Tetragonal ZrAgAl2 from first principles

This crystal was modelled from ZrCuAl2 (P4/mmm) by replacing Cu by Ag.

How was it computed?
r2SCAN: meta-GGA DFT (our DFT code), gave the structure
PBEsol: plane-wave DFT (our DFT code), relaxed for itself

Computing times, on virtual CPUs of a shared AMD EPYC server
Method | k-points | One run
r2SCAN (our DFT code) | 9×9×9 | 22 s on 1 CPU
PBEsol (our DFT code) | 9×9×9 | 14 s on 1 CPU
SCAN+rVV10 (VASP) | 9×9×9 | not given
SCAN (GPAW) | 9×9×9 | not given
HSE06 (our DFT code) | 7×7×7 | 36 s on 2 CPUs
HISS (our DFT code) | 7×7×7 | 36 s on 2 CPUs
One run is the wall time to compute the 4-atom cell from scratch, at fixed geometry with those k-points, plus any analysis of its bands, orbitals and charges, which differs between methods.

The plasma energy is the unscreened one, from the bands' slopes on the Fermi surface, which was sampled on a fine grid of its own, and not on the k-mesh. It is not the plasmon's energy, which is shifted by transitions between bands. Among metals that have been measured, Drude fits to optical data mostly come within 10% of such values for simple and noble metals. They are up to about 40% lower for transition metals and their compounds, and lower still for strongly correlated ones. The mean over directions is a root mean square. The resistivity is only the part that phonons cause in a perfect, ordered crystal, by the Boltzmann equation with harmonic phonons and no thermal expansion. In tests, half of 74 compounds measured 1.1 to 2 times r2SCAN's value, or 1.2 to 2.1 times PBEsol's, in part from their defects. A quarter measured more, carbides often several times as much, and a few about a third less than was computed. The mean over directions is the inverse of the mean conductivity, and is near a polycrystal's value.

What does the calculation predict?
Property | Method and value
Formation energy (eV/atom) | r2SCAN gives −0.395, PBEsol gives −0.412
Volume per atom (Å³) | r2SCAN gives 17.64, PBEsol gives 17.30
Resistivity from phonons at 300 K (mean over directions), in μΩ cm | r2SCAN gives 13.4, PBEsol gives 13.0
Drude plasma energy (mean over directions), in eV | r2SCAN gives 4.82, PBEsol gives 4.69

It has no band gap in r2SCAN, and the states at the Fermi level are mainly Zr d. It has none in HSE06 or HISS either.

What is known of its stability?
At 0 K, r2SCAN finds no imaginary vibration in a supercell of 108 atoms.

Where are the atoms?
The crystal is tetragonal (P4/mmm). Its primitive cell in extended XYZ format, in Å:
4
Lattice="4.2114 0 0 0 4.2114 0 0 0 3.9793" pbc="T T T"
Al 0 2.106 1.99
Al 2.106 0 1.99
Ag 2.106 2.106 0
Zr 0 0 0